Relaxed structures: B2NP

In B2NP, a fraction x of the P atoms was replaced by As. Every composition used one cell of 16 atoms with 4 of these sites, and the atoms and the lattice relaxed.

B4N2AsP (Pm), relaxed in PBEsol (VASP):
{"group": "Pm", "cell": {"a": 5.106, "b": 2.943, "c": 5.177, "beta": 109.18}, "sites": [["As", "1a", 0.6232, 0, 0.3711], ["B", "1a", 0.0218, 0, 0.5425], ["B", "1a", 0.4849, 0, 0.9587], ["B", "1b", 0.5073, 0.5, 0.5473], ["B", "1b", 0.9922, 0.5, 0.9699], ["N", "1a", 0.1235, 0, 0.8653], ["N", "1b", 0.6196, 0.5, 0.8655], ["P", "1b", 0.1275, 0.5, 0.3798]]}
